Hexagonal Sc2Co12P7 from first principles

The starting structure is Materials Project mp-1191428.

Method
VASP relaxed the atoms and the lattice in PBE, with PBE PAW potentials (P, Sc_sv, Co), a 520 eV cutoff, Gaussian smearing of 0.1 eV and 4×4×8 k-points along the computed cell's own vectors. The spins are collinear and spin–orbit coupling is left out, so no moment has an orbital part. An atom's moment is the part within a sphere round it, so the atoms' moments needn't add up to the cell's. In a test, such moments on V to Ni lay typically 0.2 to 0.4 μB from measured ordered moments.

Computing times, on virtual CPUs of a shared Intel Xeon server
Method | k-points | Work | Runs | Total CPU time
PBE (VASP) | 4×4×8 | 1 cell of 21 atoms, relaxed | 3 | 11 h
A total includes any relaxation, mostly from another method's geometry, and further runs for band edges, spin states, other properties or references, whose cells and meshes can differ.

The PBE formation energy is against the pure elements, each relaxed by the same method, and has no fitted corrections. In a test on known compounds, such values lay typically 0.05 eV per atom from measured enthalpies, and over 0.18 in one case of ten. It doesn't show whether the crystal is stable against other compounds.

Structure
The crystal is hexagonal (P-6). Its 21-atom cell in POSCAR format:
Sc2Co12P7
1.0
8.9212 0 0
-4.4606 7.726 0
0 0 3.5173
P Sc Co
7 2 12
Direct
0.7445 0.7845 0
0.2155 0.9599 0
0.0401 0.2555 0
0.4504 0.3759 0.5
0.6241 0.0745 0.5
0.9255 0.5496 0.5
0.3333 0.6667 0
0.6667 0.3333 0
0 0 0.5
0.7701 0.0414 0
0.9586 0.7287 0
0.2713 0.2299 0
0.4895 0.5479 0
0.4521 0.9416 0
0.0584 0.5105 0
0.7171 0.6122 0.5
0.3878 0.1049 0.5
0.8951 0.2829 0.5
0.5698 0.8008 0.5
0.1992 0.769 0.5
0.231 0.4302 0.5

Spin moments in μB, in the same order of atoms:
PBE: 0.00 0.00 0.00 0.00 0.00 0.00 −0.02 0.02 0.02 0.35 0.35 0.35 0.33 0.33 0.33 0.24 0.24 0.24 0.75 0.75 0.75

Results
Property | Method and value
Net spin moment of the 21-atom cell | PBE gives 4.88 μB
Formation energy | PBE gives −0.821 eV/atom
Volume | PBE gives 11.54 Å³ per atom

In PBE the state given has parallel spins, and no gap or one of under 0.1 eV. Its spins started with sizes of 2.5 μB on Co. The crystal was first relaxed from a start with parallel spins, and one other pattern of signs was then tried at that geometry. That ended with much the same moments as the first. An order that wasn't tried may lie lower. The relaxation kept the symmetry of the atoms and their starting spins. Any distortions of under 0.02 Å were then averaged out.

Experiment
The measured lattice constant a is 8.973 Å (Z. Naturforsch. B 40, 900, 1985), while PBE gives 8.921 Å. The measured lattice constant c is 3.531 Å (Z. Naturforsch. B 40, 900, 1985), while PBE gives 3.517 Å.